Relaxed structures: PdNiSi2

A uniaxial stress strained PdNiSi2 along [001]. Positive strain is tensile. Indices refer to the conventional cell of the ordered crystal (Pmn21). The atoms and the rest of the lattice relaxed, so that the only stress is the imposed one.

PdNiSi2 (Pmn21), +1% uniaxial strain along [001], relaxed in LDA (VASP):
{"group": "Pmn2_1", "cell": {"a": 3.355, "b": 5.336, "c": 5.842}, "sites": [["Ni", "2a", 0, 0.2555, 0.6927], ["Pd", "2a", 0, 0.7609, 0.8144], ["Si", "2a", 0, 0.4335, 0.0754], ["Si", "2a", 0, 0.9187, 0.4175]]}

PdNiSi2 (Pmn21), +2% uniaxial strain along [001], relaxed in LDA (VASP):
{"group": "Pmn2_1", "cell": {"a": 3.332, "b": 5.337, "c": 5.9}, "sites": [["Ni", "2a", 0, 0.2552, 0.6931], ["Pd", "2a", 0, 0.7605, 0.8136], ["Si", "2a", 0, 0.4345, 0.074], ["Si", "2a", 0, 0.9189, 0.4194]]}

PdNiSi2 (Pmn21), +3% uniaxial strain along [001], relaxed in LDA (VASP):
{"group": "Pmn2_1", "cell": {"a": 3.303, "b": 5.344, "c": 5.958}, "sites": [["Ni", "2a", 0, 0.2549, 0.6935], ["Pd", "2a", 0, 0.7601, 0.8127], ["Si", "2a", 0, 0.4358, 0.0725], ["Si", "2a", 0, 0.9191, 0.4213]]}

PdNiSi2 (Pmn21), +3% uniaxial strain along [001], other dimensions held, relaxed in LDA (VASP):
{"group": "Pmn2_1", "cell": {"a": 3.378, "b": 5.337, "c": 5.958}, "sites": [["Ni", "2a", 0, 0.2543, 0.6941], ["Pd", "2a", 0, 0.7594, 0.8119], ["Si", "2a", 0, 0.4358, 0.075], ["Si", "2a", 0, 0.9204, 0.419]]}
